Tetragonal Ba4Ni6WO16 from first principles

The starting structure is that of Sr4Al6MoO16 (I-4m2), with Al replaced by Ni, Mo replaced by W, and Sr replaced by Ba.

VASP relaxed the atoms and the lattice in PBE+U, with PBE PAW potentials (O, Ni_pv, Ba_sv_GW, W_sv), a 520 eV cutoff, Gaussian smearing of 0.05 eV, U = 6.2 eV on Ni d, U = 6.2 eV on W d and 3×3×3 k-points along the computed cell's own vectors. r2SCAN was run once at that geometry, with no U, from the same starting spins. The spins are collinear and spin–orbit coupling is left out, so no moment has an orbital part. An atom's moment is the part within a sphere round it, so the atoms' moments needn't add up to the cell's. In a test, such moments on V to Ni lay typically 0.2 to 0.4 μB from measured ordered moments. In a test, a search of spin orders like the one below ended with antiparallel spins for three in four known antiferromagnets, and with parallel ones for seven in eight ferromagnets.

Computing times, on virtual CPUs of a shared server
Method | k-points | Work | Runs | Total CPU time
PBE+U (VASP) | 3×3×3 | 1 cell of 27 atoms, relaxed | 14 | 12 h
r2SCAN (VASP) | 3×3×3 | 1 cell of 27 atoms, fixed geometry | 1 | 70 min
A total includes any relaxation, mostly from another method's geometry, and further runs for band edges, spin states, other properties or references, whose cells and meshes can differ.

The PBE+U formation energy is against the pure elements, each relaxed by the same method but with no U on Ni or W. It includes the fitted corrections of Wang et al. (2021) that the Materials Project uses: −0.687 eV for each O, −2.541 eV for each Ni and −4.438 eV for each W. In a test on known compounds, such values lay typically 0.05 eV per atom from measured enthalpies, and over 0.18 in one case of ten. It doesn't show whether the crystal is stable against other compounds.

The crystal is tetragonal, I-4m2 (No. 119), with a = 9.885 Å, c = 10.056 Å. These and the sites are of the conventional cell, and the computed one has 27 atoms.

Element | Site | Position | Spin moment in PBE+U (μB) | Spin moment in r2SCAN (μB)
O | 8i | 0, 0.3326, 0.3304 | 0.03 | 0.03
O | 8i | 0.3449, 0, 0.3481 | 0.03 | 0.04
O | 8g | 0.3328, 0.3328, 0 | 0.30 | 0.36
O | 8i | 0.1497, 0, 0.1060 | 0.00 | 0.00
Ni | 8i | 0, 0.2515, 0.4945 | 2.04 | 1.81
Ni | 2c | 0, 1/2, 1/4 | −1.97 | −1.67
Ni | 2d | 1/2, 0, 1/4 | −1.94 | −1.61
Ba | 8h | 0.2580, 0.2420, 1/4 | 0.00 | 0.00
W | 2a | 0, 0, 0 | 0.00 | 0.00

Net spin moment of the 27-atom cell: PBE+U gives 6.00 μB, r2SCAN gives 6.00 μB
Formation energy: PBE+U gives −1.787 eV/atom
Volume: PBE+U gives 18.20 Å³ per atom

In PBE+U the state given has antiparallel spins that don't cancel, and a gap at the computed k-points. Its spins started with sizes of 1 μB on Ni. The crystal was first relaxed from a start with parallel spins, and two other patterns of signs were then tried at that geometry. The lower lay 221 meV per atom of Ni below the first state, so it was relaxed in its turn and is the one given. The first had parallel spins, with a net moment of 16.00 μB for this cell. An order that wasn't tried may lie lower. The relaxation kept the symmetry of the atoms and their starting spins. Any distortions of under 0.02 Å were then averaged out.